Relaxed structures: Sn5Si3

In Sn5Si3, every Sn atom was replaced by C or Ge. Each began in the structure of Sn5Si3, and the atoms and the lattice relaxed within its symmetry.

Si3Ge5 (P-43m), relaxed in PBEsol:
{"group": "P-43m", "cell": {"a": 5.571}, "sites": [["Ge", "1b", 0.5, 0.5, 0.5], ["Ge", "4e", 0.247, 0.247, 0.753], ["Si", "3d", 0, 0, 0.5]]}
